Relaxed structures: Ag2InGaO4

In Ag2InGaO4, every In atom was replaced by As, Sb, Tl or Bi. Each began in the structure of Ag2InGaO4, and the atoms and the lattice relaxed within its symmetry.

Ag2InGaO4 (P-3m1), relaxed in MS-B86bl (VASP):
{"group": "P-3m1", "cell": {"a": 3.161, "c": 12.658}, "sites": [["Ag", "2d", "1/3", "2/3", 0.2576], ["Ga", "1b", 0, 0, 0.5], ["In", "1a", 0, 0, 0], ["O", "2d", "1/3", "2/3", 0.0919], ["O", "2d", "1/3", "2/3", 0.4238]]}

Ag2AsGaO4 (P-3m1), unstable to distortion according to a learned potential, relaxed in PBEsol (our DFT code):
{"group": "P-3m1", "cell": {"a": 3.069, "c": 12.648}, "sites": [["Ag", "2d", "1/3", "2/3", 0.258], ["As", "1a", 0, 0, 0], ["Ga", "1b", 0, 0, 0.5], ["O", "2d", "1/3", "2/3", 0.0944], ["O", "2d", "1/3", "2/3", 0.4227]]}

Ag2AsGaO4 (P-3m1), unstable to distortion according to a learned potential, relaxed in MS-B86bl (VASP):
{"group": "P-3m1", "cell": {"a": 3.106, "c": 12.789}, "sites": [["Ag", "2d", "1/3", "2/3", 0.258], ["As", "1a", 0, 0, 0], ["Ga", "1b", 0, 0, 0.5], ["O", "2d", "1/3", "2/3", 0.0938], ["O", "2d", "1/3", "2/3", 0.4231]]}

Ag2AsGaO4 (P-3m1), unstable to distortion according to a learned potential, relaxed in HSE06 (our DFT code):
{"group": "P-3m1", "cell": {"a": 3.096, "c": 12.636}, "sites": [["Ag", "2d", "1/3", "2/3", 0.2575], ["As", "1a", 0, 0, 0], ["Ga", "1b", 0, 0, 0.5], ["O", "2d", "1/3", "2/3", 0.0921], ["O", "2d", "1/3", "2/3", 0.4236]]}

Ag2SbGaO4 (P-3m1), unstable to distortion according to a learned potential, relaxed in PBEsol (our DFT code):
{"group": "P-3m1", "cell": {"a": 3.156, "c": 12.924}, "sites": [["Ag", "2d", "1/3", "2/3", 0.2658], ["Ga", "1b", 0, 0, 0.5], ["O", "2d", "1/3", "2/3", 0.1065], ["O", "2d", "1/3", "2/3", 0.4267], ["Sb", "1a", 0, 0, 0]]}

Ag2SbGaO4 (P-3m1), unstable to distortion according to a learned potential, relaxed in MS-B86bl (VASP):
{"group": "P-3m1", "cell": {"a": 3.188, "c": 13.048}, "sites": [["Ag", "2d", "1/3", "2/3", 0.2653], ["Ga", "1b", 0, 0, 0.5], ["O", "2d", "1/3", "2/3", 0.1053], ["O", "2d", "1/3", "2/3", 0.4268], ["Sb", "1a", 0, 0, 0]]}

Ag2SbGaO4 (P-3m1), unstable to distortion according to a learned potential, relaxed in HSE06 (our DFT code):
{"group": "P-3m1", "cell": {"a": 3.199, "c": 12.89}, "sites": [["Ag", "2d", "1/3", "2/3", 0.265], ["Ga", "1b", 0, 0, 0.5], ["O", "2d", "1/3", "2/3", 0.1031], ["O", "2d", "1/3", "2/3", 0.4277], ["Sb", "1a", 0, 0, 0]]}

Ag2TlGaO4 (P-3m1), relaxed in MS-B86bl (VASP):
{"group": "P-3m1", "cell": {"a": 3.208, "c": 12.848}, "sites": [["Ag", "2d", "1/3", "2/3", 0.2625], ["Ga", "1b", 0, 0, 0.5], ["O", "2d", "1/3", "2/3", 0.1005], ["O", "2d", "1/3", "2/3", 0.4262], ["Tl", "1a", 0, 0, 0]]}

Ag2TlGaO4 (P-3m1), relaxed in HSE06 (our DFT code):
{"group": "P-3m1", "cell": {"a": 3.193, "c": 12.68}, "sites": [["Ag", "2d", "1/3", "2/3", 0.2614], ["Ga", "1b", 0, 0, 0.5], ["O", "2d", "1/3", "2/3", 0.0974], ["O", "2d", "1/3", "2/3", 0.4265], ["Tl", "1a", 0, 0, 0]]}

Ag2BiGaO4 (P-3m1), unstable to distortion according to a learned potential, relaxed in MS-B86bl (VASP):
{"group": "P-3m1", "cell": {"a": 3.278, "c": 12.998}, "sites": [["Ag", "2d", "1/3", "2/3", 0.2674], ["Bi", "1a", 0, 0, 0], ["Ga", "1b", 0, 0, 0.5], ["O", "2d", "1/3", "2/3", 0.108], ["O", "2d", "1/3", "2/3", 0.4288]]}

Ag2BiGaO4 (P-3m1), unstable to distortion according to a learned potential, relaxed in HSE06 (our DFT code):
{"group": "P-3m1", "cell": {"a": 3.268, "c": 12.877}, "sites": [["Ag", "2d", "1/3", "2/3", 0.2669], ["Bi", "1a", 0, 0, 0], ["Ga", "1b", 0, 0, 0.5], ["O", "2d", "1/3", "2/3", 0.1058], ["O", "2d", "1/3", "2/3", 0.4293]]}

Ag2AsGaO4 (P-3m1), held on the lattice of Ag2InGaO4, relaxed in r2SCAN (our DFT code):
{"group": "P-3m1", "cell": {"a": 3.128, "c": 12.581}, "sites": [["Ag", "2d", "1/3", "2/3", 0.2578], ["As", "1a", 0, 0, 0], ["Ga", "1b", 0, 0, 0.5], ["O", "2d", "1/3", "2/3", 0.0922], ["O", "2d", "1/3", "2/3", 0.4244]]}

Ag2AsGaO4 (P-3m1), held on the lattice of Ag2InGaO4, relaxed in PBEsol (our DFT code):
{"group": "P-3m1", "cell": {"a": 3.128, "c": 12.502}, "sites": [["Ag", "2d", "1/3", "2/3", 0.2575], ["As", "1a", 0, 0, 0], ["Ga", "1b", 0, 0, 0.5], ["O", "2d", "1/3", "2/3", 0.0925], ["O", "2d", "1/3", "2/3", 0.4236]]}

Ag2AsGaO4 (P-3m1), held on the lattice of Ag2InGaO4, relaxed in MS-B86bl (VASP):
{"group": "P-3m1", "cell": {"a": 3.161, "c": 12.656}, "sites": [["Ag", "2d", "1/3", "2/3", 0.2576], ["As", "1a", 0, 0, 0], ["Ga", "1b", 0, 0, 0.5], ["O", "2d", "1/3", "2/3", 0.0922], ["O", "2d", "1/3", "2/3", 0.4239]]}

Ag2AsGaO4 (P-3m1), held on the lattice of Ag2InGaO4, relaxed in HSE06 (our DFT code):
{"group": "P-3m1", "cell": {"a": 3.143, "c": 12.531}, "sites": [["Ag", "2d", "1/3", "2/3", 0.2571], ["As", "1a", 0, 0, 0], ["Ga", "1b", 0, 0, 0.5], ["O", "2d", "1/3", "2/3", 0.0907], ["O", "2d", "1/3", "2/3", 0.4243]]}
